Relaxed structures: CsRbF2

In CsRbF2, every Rb atom was replaced by Na, K, Ag or Tl. Each began in the structure of CsRbF2, and the atoms and the lattice relaxed within its symmetry.

CsRbF2 (P4/mmm), relaxed in LDA (VASP):
{"group": "P4/mmm", "cell": {"a": 4.008, "c": 5.659}, "sites": [["Cs", "1d", 0.5, 0.5, 0.5], ["F", "1b", 0, 0, 0.5], ["F", "1c", 0.5, 0.5, 0], ["Rb", "1a", 0, 0, 0]]}

CsNaF2 (P4/mmm), unstable to distortion according to a learned potential, relaxed in LDA (VASP):
{"group": "P4/mmm", "cell": {"a": 3.871, "c": 5.424}, "sites": [["Cs", "1d", 0.5, 0.5, 0.5], ["F", "1b", 0, 0, 0.5], ["F", "1c", 0.5, 0.5, 0], ["Na", "1a", 0, 0, 0]]}

CsNaF2 (P4/mmm), unstable to distortion according to a learned potential, relaxed in PBE (CP2K):
{"group": "P4/mmm", "cell": {"a": 4.058, "c": 5.679}, "sites": [["Cs", "1d", 0.5, 0.5, 0.5], ["F", "1b", 0, 0, 0.5], ["F", "1c", 0.5, 0.5, 0], ["Na", "1a", 0, 0, 0]]}

CsKF2 (P4/mmm), relaxed in LDA (VASP):
{"group": "P4/mmm", "cell": {"a": 3.945, "c": 5.557}, "sites": [["Cs", "1d", 0.5, 0.5, 0.5], ["F", "1b", 0, 0, 0.5], ["F", "1c", 0.5, 0.5, 0], ["K", "1a", 0, 0, 0]]}

CsKF2 (P4/mmm), relaxed in PBE (CP2K):
{"group": "P4/mmm", "cell": {"a": 4.156, "c": 5.852}, "sites": [["Cs", "1d", 0.5, 0.5, 0.5], ["F", "1b", 0, 0, 0.5], ["F", "1c", 0.5, 0.5, 0], ["K", "1a", 0, 0, 0]]}

CsAgF2 (P4/mmm), unstable to distortion according to a learned potential, relaxed in PBEsol (GPAW):
{"group": "P4/mmm", "cell": {"a": 3.911, "c": 5.426}, "sites": [["Ag", "1a", 0, 0, 0], ["Cs", "1d", 0.5, 0.5, 0.5], ["F", "1b", 0, 0, 0.5], ["F", "1c", 0.5, 0.5, 0]]}

CsAgF2 (P4/mmm), unstable to distortion according to a learned potential, relaxed in LDA (VASP):
{"group": "P4/mmm", "cell": {"a": 3.821, "c": 5.304}, "sites": [["Ag", "1a", 0, 0, 0], ["Cs", "1d", 0.5, 0.5, 0.5], ["F", "1b", 0, 0, 0.5], ["F", "1c", 0.5, 0.5, 0]]}

CsAgF2 (P4/mmm), unstable to distortion according to a learned potential, relaxed in PBE (CP2K):
{"group": "P4/mmm", "cell": {"a": 4.041, "c": 5.607}, "sites": [["Ag", "1a", 0, 0, 0], ["Cs", "1d", 0.5, 0.5, 0.5], ["F", "1b", 0, 0, 0.5], ["F", "1c", 0.5, 0.5, 0]]}

CsTlF2 (P4/mmm), unstable to distortion according to a learned potential, relaxed in LDA (VASP):
{"group": "P4/mmm", "cell": {"a": 3.983, "c": 5.616}, "sites": [["Cs", "1d", 0.5, 0.5, 0.5], ["F", "1b", 0, 0, 0.5], ["F", "1c", 0.5, 0.5, 0], ["Tl", "1a", 0, 0, 0]]}

CsTlF2 (P4/mmm), unstable to distortion according to a learned potential, relaxed in PBE (CP2K):
{"group": "P4/mmm", "cell": {"a": 4.208, "c": 5.927}, "sites": [["Cs", "1d", 0.5, 0.5, 0.5], ["F", "1b", 0, 0, 0.5], ["F", "1c", 0.5, 0.5, 0], ["Tl", "1a", 0, 0, 0]]}

CsKF2 (P4/mmm), held on the lattice of CsRbF2, relaxed in PBEsol (GPAW):
{"group": "P4/mmm", "cell": {"a": 4.108, "c": 5.802}, "sites": [["Cs", "1d", 0.5, 0.5, 0.5], ["F", "1b", 0, 0, 0.5], ["F", "1c", 0.5, 0.5, 0], ["K", "1a", 0, 0, 0]]}

CsKF2 (P4/mmm), held on the lattice of CsRbF2, relaxed in LDA (VASP):
{"group": "P4/mmm", "cell": {"a": 4.008, "c": 5.659}, "sites": [["Cs", "1d", 0.5, 0.5, 0.5], ["F", "1b", 0, 0, 0.5], ["F", "1c", 0.5, 0.5, 0], ["K", "1a", 0, 0, 0]]}

CsKF2 (P4/mmm), held on the lattice of CsRbF2, relaxed in PBE (CP2K):
{"group": "P4/mmm", "cell": {"a": 4.232, "c": 5.976}, "sites": [["Cs", "1d", 0.5, 0.5, 0.5], ["F", "1b", 0, 0, 0.5], ["F", "1c", 0.5, 0.5, 0], ["K", "1a", 0, 0, 0]]}
